Relaxed structures: Sc3AlN2

In Sc3AlN2, one N atom in 16 was replaced by C, P or S. All runs used one cell of 48 atoms, in which the atoms and the lattice relaxed.

Sc3AlN2 (P63/mmc), relaxed in r2SCAN:
{"group": "P6_3/mmc", "cell": {"a": 3.197, "c": 19.693}, "sites": [["Al", "2b", 0, 0, 0.25], ["N", "4f", "1/3", "2/3", 0.0678], ["Sc", "2a", 0, 0, 0], ["Sc", "4f", "1/3", "2/3", 0.6273]]}

Sc3AlN2 (P63/mmc), relaxed in PBEsol:
{"group": "P6_3/mmc", "cell": {"a": 3.173, "c": 19.609}, "sites": [["Al", "2b", 0, 0, 0.25], ["N", "4f", "1/3", "2/3", 0.0678], ["Sc", "2a", 0, 0, 0], ["Sc", "4f", "1/3", "2/3", 0.6266]]}

Sc3AlN2 (P63/mmc), relaxed in HSE06:
{"group": "P6_3/mmc", "cell": {"a": 3.194, "c": 19.634}, "sites": [["Al", "2b", 0, 0, 0.25], ["N", "4f", "1/3", "2/3", 0.0678], ["Sc", "2a", 0, 0, 0], ["Sc", "4f", "1/3", "2/3", 0.6273]]}

Sc3AlN2 (P63/mmc), relaxed in HISS:
{"group": "P6_3/mmc", "cell": {"a": 3.189, "c": 19.593}, "sites": [["Al", "2b", 0, 0, 0.25], ["N", "4f", "1/3", "2/3", 0.5677], ["Sc", "2a", 0, 0, 0], ["Sc", "4f", "1/3", "2/3", 0.1275]]}

C substituting for N in Sc3AlN2 (P63/mmc), 1 in 16, relaxed in r2SCAN:
{"group": "P3m1", "cell": {"a": 6.407, "c": 19.752}, "sites": [["Al", "1b", "1/3", "2/3", 0.2495], ["Al", "1b", "1/3", "2/3", 0.7511], ["Al", "3d", 0.3318, 0.1659, 0.2496], ["Al", "3d", 0.3455, 0.1728, 0.7509], ["C", "1a", 0, 0, 0.5682], ["N", "1a", 0, 0, 0.9326], ["N", "1c", "2/3", "1/3", 0.068], ["N", "1c", "2/3", "1/3", 0.4307], ["N", "3d", 0.0004, 0.5002, 0.5671], ["N", "3d", 0.0005, 0.5002, 0.9331], ["N", "3d", 0.1666, 0.3333, 0.0679], ["N", "3d", 0.1674, 0.3349, 0.4309], ["Sc", "1a", 0, 0, 0.1272], ["Sc", "1a", 0, 0, 0.3726], ["Sc", "1b", "1/3", "2/3", 0.0003], ["Sc", "1b", "1/3", "2/3", 0.4998], ["Sc", "1c", "2/3", "1/3", 0.6257], ["Sc", "1c", "2/3", "1/3", 0.8743], ["Sc", "3d", 0, 0.5, 0.1273], ["Sc", "3d", 0.0001, 0.5001, 0.3722], ["Sc", "3d", 0.1669, 0.3337, 0.8733], ["Sc", "3d", 0.1678, 0.3357, 0.6276], ["Sc", "3d", 0.3329, 0.1665, 0.4999], ["Sc", "3d", 0.3331, 0.1666, 0.0004]]}

C substituting for N in Sc3AlN2 (P63/mmc), 1 in 16, relaxed in PBEsol:
{"group": "P3m1", "cell": {"a": 6.355, "c": 19.685}, "sites": [["Al", "1b", "1/3", "2/3", 0.2494], ["Al", "1b", "1/3", "2/3", 0.7512], ["Al", "3d", 0.3323, 0.1662, 0.2496], ["Al", "3d", 0.3404, 0.1702, 0.751], ["C", "1a", 0, 0, 0.5681], ["N", "1a", 0, 0, 0.9328], ["N", "1c", "2/3", "1/3", 0.068], ["N", "1c", "2/3", "1/3", 0.4308], ["N", "3d", 0.0002, 0.5001, 0.5672], ["N", "3d", 0.0003, 0.5002, 0.933], ["N", "3d", 0.1667, 0.3333, 0.068], ["N", "3d", 0.1674, 0.3347, 0.4309], ["Sc", "1a", 0, 0, 0.1265], ["Sc", "1a", 0, 0, 0.3734], ["Sc", "1b", "1/3", "2/3", 0.0005], ["Sc", "1b", "1/3", "2/3", 0.4996], ["Sc", "1c", "2/3", "1/3", 0.6249], ["Sc", "1c", "2/3", "1/3", 0.8749], ["Sc", "3d", 0, 0.5, 0.1265], ["Sc", "3d", 0.0002, 0.5001, 0.3729], ["Sc", "3d", 0.1668, 0.3336, 0.8743], ["Sc", "3d", 0.168, 0.336, 0.6266], ["Sc", "3d", 0.3332, 0.1666, 0.0005], ["Sc", "3d", 0.3335, 0.1668, 0.4996]]}

C substituting for N in Sc3AlN2 (P63/mmc), 1 in 16, relaxed in HSE06:
{"group": "P3m1", "cell": {"a": 6.402, "c": 19.684}, "sites": [["Al", "1b", "1/3", "2/3", 0.2495], ["Al", "1b", "1/3", "2/3", 0.751], ["Al", "3d", 0.3321, 0.1661, 0.2496], ["Al", "3d", 0.3426, 0.1713, 0.7509], ["C", "1a", 0, 0, 0.568], ["N", "1a", 0, 0, 0.9326], ["N", "1c", "2/3", "1/3", 0.068], ["N", "1c", "2/3", "1/3", 0.4307], ["N", "3d", 0.0002, 0.5001, 0.5672], ["N", "3d", 0.0004, 0.5002, 0.9329], ["N", "3d", 0.1666, 0.3333, 0.068], ["N", "3d", 0.1675, 0.3351, 0.4308], ["Sc", "1a", 0, 0, 0.1272], ["Sc", "1a", 0, 0, 0.3725], ["Sc", "1b", "1/3", "2/3", 0.0002], ["Sc", "1b", "1/3", "2/3", 0.4999], ["Sc", "1c", "2/3", "1/3", 0.6262], ["Sc", "1c", "2/3", "1/3", 0.8739], ["Sc", "3d", 0, 0.5, 0.1273], ["Sc", "3d", 0.0001, 0.5, 0.3721], ["Sc", "3d", 0.1668, 0.3336, 0.8731], ["Sc", "3d", 0.1676, 0.3351, 0.6278], ["Sc", "3d", 0.3327, 0.1664, 0.5001], ["Sc", "3d", 0.3332, 0.1666, 0.0003]]}

C substituting for N in Sc3AlN2 (P63/mmc), 1 in 16, relaxed in HISS:
{"group": "P3m1", "cell": {"a": 6.393, "c": 19.636}, "sites": [["Al", "1b", "1/3", "2/3", 0.2495], ["Al", "1b", "1/3", "2/3", 0.7509], ["Al", "3d", 0.3321, 0.1661, 0.2496], ["Al", "3d", 0.3407, 0.1703, 0.7509], ["C", "1a", 0, 0, 0.5679], ["N", "1a", 0, 0, 0.9327], ["N", "1c", "2/3", "1/3", 0.0679], ["N", "1c", "2/3", "1/3", 0.4308], ["N", "3d", 0.0002, 0.5001, 0.5671], ["N", "3d", 0.0003, 0.5001, 0.933], ["N", "3d", 0.1666, 0.3333, 0.0679], ["N", "3d", 0.1676, 0.3352, 0.4309], ["Sc", "1a", 0, 0, 0.1274], ["Sc", "1a", 0, 0, 0.3723], ["Sc", "1b", "1/3", "2/3", 0.0002], ["Sc", "1b", "1/3", "2/3", 0.5], ["Sc", "1c", "2/3", "1/3", 0.6267], ["Sc", "1c", "2/3", "1/3", 0.8735], ["Sc", "3d", 0, 0.5, 0.1275], ["Sc", "3d", 0.1667, 0.3335, 0.8729], ["Sc", "3d", 0.1674, 0.3348, 0.628], ["Sc", "3d", 0.3325, 0.1662, 0.5002], ["Sc", "3d", 0.3332, 0.1666, 0.0003], ["Sc", "3d", 0.5, 0, 0.3719]]}

P substituting for N in Sc3AlN2 (P63/mmc), 1 in 16, relaxed in r2SCAN:
{"group": "P3m1", "cell": {"a": 6.46, "c": 19.776}, "sites": [["Al", "1b", "1/3", "2/3", 0.2482], ["Al", "1b", "1/3", "2/3", 0.7556], ["Al", "3d", 0.3268, 0.1634, 0.2487], ["Al", "3d", 0.3613, 0.1807, 0.7518], ["N", "1a", 0, 0, 0.9325], ["N", "1c", "2/3", "1/3", 0.068], ["N", "1c", "2/3", "1/3", 0.4282], ["N", "3d", 0.0009, 0.5004, 0.9336], ["N", "3d", 0.0012, 0.5006, 0.5667], ["N", "3d", 0.1666, 0.3332, 0.0678], ["N", "3d", 0.1683, 0.3367, 0.4291], ["P", "1a", 0, 0, 0.571], ["Sc", "1a", 0, 0, 0.1264], ["Sc", "1a", 0, 0, 0.3728], ["Sc", "1b", "1/3", "2/3", 0.0005], ["Sc", "1b", "1/3", "2/3", 0.4998], ["Sc", "1c", "2/3", "1/3", 0.6242], ["Sc", "1c", "2/3", "1/3", 0.8761], ["Sc", "3d", 0.0001, 0.5001, 0.1269], ["Sc", "3d", 0.0034, 0.5017, 0.37], ["Sc", "3d", 0.167, 0.3339, 0.874], ["Sc", "3d", 0.1809, 0.3618, 0.6334], ["Sc", "3d", 0.333, 0.1665, 0.0007], ["Sc", "3d", 0.3477, 0.1739, 0.4962]]}

P substituting for N in Sc3AlN2 (P63/mmc), 1 in 16, relaxed in PBEsol:
{"group": "P3m1", "cell": {"a": 6.407, "c": 19.693}, "sites": [["Al", "1b", "1/3", "2/3", 0.2482], ["Al", "1b", "1/3", "2/3", 0.7556], ["Al", "3d", 0.3278, 0.1639, 0.2487], ["Al", "3d", 0.3524, 0.1762, 0.7518], ["N", "1a", 0, 0, 0.9328], ["N", "1c", "2/3", "1/3", 0.068], ["N", "1c", "2/3", "1/3", 0.428], ["N", "3d", 0.0006, 0.5003, 0.9335], ["N", "3d", 0.0012, 0.5006, 0.5668], ["N", "3d", 0.1667, 0.3334, 0.0679], ["N", "3d", 0.1683, 0.3366, 0.4292], ["P", "1a", 0, 0, 0.5706], ["Sc", "1a", 0, 0, 0.1258], ["Sc", "1a", 0, 0, 0.3735], ["Sc", "1b", "1/3", "2/3", 0.0006], ["Sc", "1b", "1/3", "2/3", 0.4996], ["Sc", "1c", "2/3", "1/3", 0.6239], ["Sc", "1c", "2/3", "1/3", 0.8762], ["Sc", "3d", 0.0001, 0.5, 0.1262], ["Sc", "3d", 0.0034, 0.5017, 0.3707], ["Sc", "3d", 0.1668, 0.3336, 0.8749], ["Sc", "3d", 0.1811, 0.3622, 0.6325], ["Sc", "3d", 0.3331, 0.1666, 0.0007], ["Sc", "3d", 0.3482, 0.1741, 0.4961]]}

P substituting for N in Sc3AlN2 (P63/mmc), 1 in 16, relaxed in HSE06:
{"group": "P3m1", "cell": {"a": 6.452, "c": 19.725}, "sites": [["Al", "1b", "1/3", "2/3", 0.2482], ["Al", "1b", "1/3", "2/3", 0.7554], ["Al", "3d", 0.329, 0.1645, 0.2488], ["Al", "3d", 0.3568, 0.1784, 0.7518], ["N", "1a", 0, 0, 0.9327], ["N", "1c", "2/3", "1/3", 0.068], ["N", "1c", "2/3", "1/3", 0.4283], ["N", "3d", 0.0007, 0.5003, 0.9336], ["N", "3d", 0.001, 0.5005, 0.5669], ["N", "3d", 0.1666, 0.3332, 0.0679], ["N", "3d", 0.1684, 0.3369, 0.429], ["P", "1a", 0, 0, 0.5704], ["Sc", "1a", 0, 0, 0.1267], ["Sc", "1a", 0, 0, 0.3727], ["Sc", "1b", "1/3", "2/3", 0.0005], ["Sc", "1b", "1/3", "2/3", 0.4998], ["Sc", "1c", "2/3", "1/3", 0.6246], ["Sc", "1c", "2/3", "1/3", 0.8757], ["Sc", "3d", 0.0001, 0.5, 0.127], ["Sc", "3d", 0.0035, 0.5017, 0.37], ["Sc", "3d", 0.1669, 0.3338, 0.8741], ["Sc", "3d", 0.1805, 0.3609, 0.6332], ["Sc", "3d", 0.3331, 0.1666, 0.0007], ["Sc", "3d", 0.348, 0.174, 0.4962]]}

P substituting for N in Sc3AlN2 (P63/mmc), 1 in 16, relaxed in HISS:
{"group": "P3m1", "cell": {"a": 6.443, "c": 19.681}, "sites": [["Al", "1b", "1/3", "2/3", 0.2481], ["Al", "1b", "1/3", "2/3", 0.7553], ["Al", "3d", 0.3292, 0.1646, 0.2488], ["Al", "3d", 0.3598, 0.1799, 0.7518], ["N", "1a", 0, 0, 0.9327], ["N", "1c", "2/3", "1/3", 0.0678], ["N", "1c", "2/3", "1/3", 0.4285], ["N", "3d", 0.0007, 0.5004, 0.9337], ["N", "3d", 0.0009, 0.5005, 0.5668], ["N", "3d", 0.1666, 0.3331, 0.0677], ["N", "3d", 0.1685, 0.3369, 0.429], ["P", "1a", 0, 0, 0.5706], ["Sc", "1a", 0, 0, 0.1268], ["Sc", "1a", 0, 0, 0.3727], ["Sc", "1b", "1/3", "2/3", 0.0004], ["Sc", "1b", "1/3", "2/3", 0.5001], ["Sc", "1c", "2/3", "1/3", 0.6248], ["Sc", "1c", "2/3", "1/3", 0.8754], ["Sc", "3d", 0.0001, 0.5001, 0.1271], ["Sc", "3d", 0.0035, 0.5018, 0.3699], ["Sc", "3d", 0.1669, 0.3338, 0.8736], ["Sc", "3d", 0.1804, 0.3607, 0.6336], ["Sc", "3d", 0.3331, 0.1665, 0.0006], ["Sc", "3d", 0.3479, 0.1739, 0.4964]]}

S substituting for N in Sc3AlN2 (P63/mmc), 1 in 16, relaxed in r2SCAN:
{"group": "P3m1", "cell": {"a": 6.448, "c": 19.742}, "sites": [["Al", "1b", "1/3", "2/3", 0.2485], ["Al", "1b", "1/3", "2/3", 0.7549], ["Al", "3d", 0.328, 0.164, 0.249], ["Al", "3d", 0.3534, 0.1767, 0.7511], ["N", "1a", 0, 0, 0.9324], ["N", "1c", "2/3", "1/3", 0.0679], ["N", "1c", "2/3", "1/3", 0.4288], ["N", "3d", 0.0003, 0.5001, 0.567], ["N", "3d", 0.0005, 0.5003, 0.9331], ["N", "3d", 0.1667, 0.3333, 0.0677], ["N", "3d", 0.1678, 0.3356, 0.4301], ["S", "1a", 0, 0, 0.5699], ["Sc", "1a", 0, 0, 0.1266], ["Sc", "1a", 0, 0, 0.3728], ["Sc", "1b", "1/3", "2/3", 0.0003], ["Sc", "1b", "1/3", "2/3", 0.5], ["Sc", "1c", "2/3", "1/3", 0.6252], ["Sc", "1c", "2/3", "1/3", 0.8751], ["Sc", "3d", 0.0001, 0.5001, 0.127], ["Sc", "3d", 0.0033, 0.5017, 0.3704], ["Sc", "3d", 0.1668, 0.3336, 0.8736], ["Sc", "3d", 0.1803, 0.3606, 0.6335], ["Sc", "3d", 0.3331, 0.1666, 0.0005], ["Sc", "3d", 0.3489, 0.1744, 0.4963]]}

S substituting for N in Sc3AlN2 (P63/mmc), 1 in 16, relaxed in PBEsol:
{"group": "P3m1", "cell": {"a": 6.397, "c": 19.648}, "sites": [["Al", "1b", "1/3", "2/3", 0.2486], ["Al", "1b", "1/3", "2/3", 0.7548], ["Al", "3d", 0.3294, 0.1647, 0.2491], ["Al", "3d", 0.345, 0.1725, 0.7511], ["N", "1a", 0, 0, 0.9325], ["N", "1c", "2/3", "1/3", 0.0679], ["N", "1c", "2/3", "1/3", 0.4286], ["N", "3d", 0.0003, 0.5001, 0.9329], ["N", "3d", 0.0004, 0.5002, 0.5672], ["N", "3d", 0.1667, 0.3334, 0.0677], ["N", "3d", 0.1678, 0.3356, 0.4302], ["S", "1a", 0, 0, 0.5697], ["Sc", "1a", 0, 0, 0.126], ["Sc", "1a", 0, 0, 0.3735], ["Sc", "1b", "1/3", "2/3", 0.0003], ["Sc", "1b", "1/3", "2/3", 0.4998], ["Sc", "1c", "2/3", "1/3", 0.6251], ["Sc", "1c", "2/3", "1/3", 0.8751], ["Sc", "3d", 0.0001, 0.5001, 0.1263], ["Sc", "3d", 0.0032, 0.5016, 0.3712], ["Sc", "3d", 0.1667, 0.3333, 0.8743], ["Sc", "3d", 0.1802, 0.3604, 0.6325], ["Sc", "3d", 0.3332, 0.1666, 0.0004], ["Sc", "3d", 0.3488, 0.1744, 0.4965]]}

S substituting for N in Sc3AlN2 (P63/mmc), 1 in 16, relaxed in HSE06:
{"group": "P3m1", "cell": {"a": 6.44, "c": 19.69}, "sites": [["Al", "1b", "1/3", "2/3", 0.2486], ["Al", "1b", "1/3", "2/3", 0.7546], ["Al", "3d", 0.3299, 0.165, 0.2491], ["Al", "3d", 0.3484, 0.1742, 0.751], ["N", "1a", 0, 0, 0.9325], ["N", "1c", "2/3", "1/3", 0.0679], ["N", "1c", "2/3", "1/3", 0.4288], ["N", "3d", 0.0001, 0.5001, 0.5671], ["N", "3d", 0.0003, 0.5002, 0.933], ["N", "3d", 0.1666, 0.3333, 0.0678], ["N", "3d", 0.1679, 0.3358, 0.43], ["S", "1a", 0, 0, 0.5695], ["Sc", "1a", 0, 0, 0.1267], ["Sc", "1a", 0, 0, 0.3729], ["Sc", "1b", "1/3", "2/3", 0.0003], ["Sc", "1b", "1/3", "2/3", 0.5], ["Sc", "1c", "2/3", "1/3", 0.6256], ["Sc", "1c", "2/3", "1/3", 0.8747], ["Sc", "3d", 0.0001, 0.5001, 0.127], ["Sc", "3d", 0.0032, 0.5016, 0.3705], ["Sc", "3d", 0.1667, 0.3334, 0.8737], ["Sc", "3d", 0.18, 0.3599, 0.6332], ["Sc", "3d", 0.3332, 0.1666, 0.0004], ["Sc", "3d", 0.3491, 0.1745, 0.4965]]}

S substituting for N in Sc3AlN2 (P63/mmc), 1 in 16, relaxed in HISS:
{"group": "P3m1", "cell": {"a": 6.43, "c": 19.646}, "sites": [["Al", "1b", "1/3", "2/3", 0.2486], ["Al", "1b", "1/3", "2/3", 0.7546], ["Al", "3d", 0.3301, 0.1651, 0.2491], ["Al", "3d", 0.3512, 0.1756, 0.751], ["N", "1a", 0, 0, 0.9326], ["N", "1c", "2/3", "1/3", 0.0677], ["N", "1c", "2/3", "1/3", 0.429], ["N", "3d", 0.0003, 0.5002, 0.9332], ["N", "3d", 0.1666, 0.3332, 0.0676], ["N", "3d", 0.1678, 0.3357, 0.4302], ["N", "3d", 0.5, 0.0001, 0.5669], ["S", "1a", 0, 0, 0.5697], ["Sc", "1a", 0, 0, 0.1269], ["Sc", "1a", 0, 0, 0.3728], ["Sc", "1b", "1/3", "2/3", 0.0001], ["Sc", "1b", "1/3", "2/3", 0.5003], ["Sc", "1c", "2/3", "1/3", 0.6258], ["Sc", "1c", "2/3", "1/3", 0.8744], ["Sc", "3d", 0.0001, 0.5001, 0.1271], ["Sc", "3d", 0.0033, 0.5017, 0.3704], ["Sc", "3d", 0.1668, 0.3335, 0.8731], ["Sc", "3d", 0.18, 0.3599, 0.6336], ["Sc", "3d", 0.3332, 0.1666, 0.0003], ["Sc", "3d", 0.3492, 0.1746, 0.4966]]}
